Computed properties of CdMn2ZnS4 (Pm)

CdMn2ZnS4 was built from CdMn2ZnTe4 (Pm; itself made from CdMnTe2 by substitution) by replacing Te by S.

How was it computed?
Structure relaxed by PBE in the program VASP. Also run on that structure: the hybrid HSE06 (VASP). Relaxed separately: the machine-learned potential MACE-MPA-0.

Computing times, on virtual CPUs of a shared server
Method | k-points | One run
PBE (VASP) | 4×7×4 | 2.5 min on 8 CPUs
HSE06 (VASP) | 2×4×2 | 9.5 min on 12 CPUs
MACE-MPA-0 | n/a | under 1 s on 1 CPU
One run is the wall time to compute the 8-atom cell from scratch, at fixed geometry with those k-points, plus any analysis of its bands, orbitals and charges, which differs between methods.

The formation energy's elemental references include antiferromagnetic fcc Mn and the S8 molecule. Bulk CdMn2ZnS4 was computed with parallel spins. At its relaxed geometry under PBE, one antiparallel start ends about 140 meV per magnetic atom lower, so the moment, gap and stability given are not the ground state's.

Where are the atoms?
The crystal is monoclinic, Pm (No. 6), with a = 6.899 Å, b = 3.995 Å, c = 6.964 Å, β = 109.8°. Its sites are Mn 1a (0.502, 0, 0.503), 1b (0.499, 1/2, 0.998); Zn 1a (0.999, 0, 0.000); Cd 1b (0.999, 1/2, 0.502); S 1a (0.631, 0, 0.877), 1a (0.134, 0, 0.360), 1b (0.609, 1/2, 0.368), 1b (0.126, 1/2, 0.892).

What does the calculation predict?
Band gap (eV): PBE gives 0.54, HSE06 gives 2.04
Formation energy (eV/atom): PBE gives −0.615, MACE-MPA-0 gives −0.638
Spin moment per atom (μB): PBE gives 1.25, HSE06 gives 1.25
Volume per atom (Å³): PBE gives 22.58, MACE-MPA-0 gives 22.62
Bulk modulus (GPa): MACE-MPA-0 gives 50

In PBE the valence edge is mainly Mn d and S p.

What is known of its stability?
At 0 K, MACE-MPA-0 finds no imaginary vibration in a supercell of 64 atoms.